Relaxed structures: PdAuAgIn

Biaxial strain was applied to PdAuAgIn in the (111) plane. Positive strain is tensile. The atoms and the rest of the lattice relaxed, so that the only stress is the imposed one.

PdAuAgIn (F-43m), -1.5% biaxial strain in the (111) plane, relaxed in LDA (VASP):
{"group": "R3m", "cell": {"a": 4.472, "c": 11.272}, "sites": [["Ag", "3a", 0, 0, 0.7492], ["Au", "3a", 0, 0, 0.5], ["In", "3a", 0, 0, 0.9995], ["Pd", "3a", 0, 0, 0.2512]]}

PdAuAgIn (F-43m), -0.75% biaxial strain in the (111) plane, relaxed in LDA (VASP):
{"group": "R3m", "cell": {"a": 4.506, "c": 11.196}, "sites": [["Ag", "3a", 0, 0, 0.2503], ["Au", "3a", 0, 0, 0.5], ["In", "3a", 0, 0, 0.0001], ["Pd", "3a", 0, 0, 0.7496]]}

PdAuAgIn (F-43m), +0.75% biaxial strain in the (111) plane, relaxed in LDA (VASP):
{"group": "R3m", "cell": {"a": 4.574, "c": 11.057}, "sites": [["Ag", "3a", 0, 0, 0.7504], ["Au", "3a", 0, 0, 0.5], ["In", "3a", 0, 0, 0.0002], ["Pd", "3a", 0, 0, 0.2494]]}

PdAuAgIn (F-43m), +1.5% biaxial strain in the (111) plane, relaxed in LDA (VASP):
{"group": "R3m", "cell": {"a": 4.608, "c": 10.999}, "sites": [["Ag", "3a", 0, 0, 0.7506], ["Au", "3a", 0, 0, 0.5], ["In", "3a", 0, 0, 0.0003], ["Pd", "3a", 0, 0, 0.249]]}

PdAuAgIn (F-43m), +1.5% biaxial strain in the (111) plane, other dimensions held, relaxed in LDA (VASP):
{"group": "R3m", "cell": {"a": 4.608, "c": 11.121}, "sites": [["Ag", "3a", 0, 0, 0.7504], ["Au", "3a", 0, 0, 0.5], ["In", "3a", 0, 0, 0.0002], ["Pd", "3a", 0, 0, 0.2494]]}
